Relaxed structures: PbSn2SSe2

Films of PbSn2SSe2 with (110) faces were cut to different thicknesses. Each has the bulk's composition, and bare surfaces. Indices refer to the conventional cell of the ordered crystal (I4/mmm). The in-plane lattice was held at the bulk's, and all atoms relaxed.

The (110) surface of PbSn2SSe2 (I4/mmm), 5.9 Å film, relaxed in PBEsol:
12
Lattice="9.3727 0.0008 0 -1.8703 5.6172 0 0 0 15.9618" pbc="T T F"
Pb -0.954 2.866 6.547
Sn 2.714 0.967 6.616
Sn 4.75 4.765 6.616
Se 5.559 1.914 6.666
Se 1.906 3.818 6.666
S -0.019 0.057 6.752
S -0.954 2.866 9.21
Se 2.841 1.009 9.295
Sn 5.685 1.956 9.346
Sn 1.779 3.776 9.346
Se 4.624 4.723 9.295
Pb -0.019 0.057 9.415

The (110) surface of PbSn2SSe2 (I4/mmm), 8.9 Å film, relaxed in PBEsol:
18
Lattice="9.3727 0.0008 0 -1.8703 5.6172 0 0 0 18.9235" pbc="T T F"
S -0.019 0.057 6.606
Sn 2.722 0.97 6.6
Se 5.546 1.91 6.581
Pb -0.954 2.866 6.632
Se 1.918 3.822 6.581
Sn 4.742 4.762 6.6
Pb -0.019 0.057 9.462
Se 2.842 1.01 9.462
Sn 5.653 1.946 9.462
S -0.954 2.866 9.462
Sn 1.811 3.786 9.462
Se 4.622 4.723 9.462
S -0.019 0.057 12.317
Sn 2.722 0.97 12.324
Se 5.546 1.91 12.343
Pb -0.954 2.866 12.291
Se 1.918 3.822 12.343
Sn 4.742 4.762 12.324

The (110) surface of PbSn2SSe2 (I4/mmm), 11.8 Å film, relaxed in PBEsol:
24
Lattice="9.3727 0.0008 0 -1.8703 5.6172 0 0 0 21.8853" pbc="T T F"
Pb -0.954 2.866 6.547
Sn 2.707 0.965 6.568
Se 5.555 1.913 6.557
Se 1.909 3.819 6.557
Sn 4.757 4.767 6.568
S -0.019 0.057 6.66
Se 2.843 1.01 9.295
Sn 5.665 1.95 9.294
S -0.954 2.866 9.262
Sn 1.799 3.783 9.294
Se 4.621 4.722 9.295
Pb -0.019 0.057 9.398
Pb -0.954 2.866 12.487
S -0.019 0.057 12.623
Sn 2.734 0.974 12.592
Se 5.556 1.914 12.59
Se 1.908 3.819 12.59
Sn 4.73 4.758 12.592
S -0.954 2.866 15.225
Pb -0.019 0.057 15.338
Se 2.844 1.01 15.328
Sn 5.693 1.959 15.318
Sn 1.772 3.773 15.318
Se 4.62 4.722 15.328

The (110) surface of PbSn2SSe2 (I4/mmm), 14.8 Å film, relaxed in PBEsol:
30
Lattice="9.3727 0.0008 0 -1.8703 5.6172 0 0 0 24.8471" pbc="T T F"
S -0.019 0.057 6.639
Sn 2.712 0.967 6.593
Se 5.553 1.912 6.576
Pb -0.954 2.866 6.621
Se 1.912 3.82 6.576
Sn 4.752 4.766 6.593
Pb -0.019 0.057 9.435
Se 2.844 1.011 9.383
Sn 5.66 1.948 9.375
S -0.954 2.866 9.395
Sn 1.804 3.784 9.375
Se 4.62 4.722 9.383
S -0.019 0.057 12.424
Sn 2.75 0.979 12.424
Se 5.541 1.908 12.424
Pb -0.954 2.866 12.424
Se 1.924 3.824 12.424
Sn 4.714 4.753 12.424
Pb -0.019 0.057 15.412
Se 2.844 1.011 15.464
Sn 5.66 1.948 15.472
S -0.954 2.866 15.452
Sn 1.804 3.784 15.472
Se 4.62 4.722 15.464
S -0.019 0.057 18.208
Pb -0.954 2.866 18.227
Sn 2.712 0.967 18.254
Se 5.553 1.912 18.271
Se 1.912 3.82 18.271
Sn 4.752 4.766 18.254
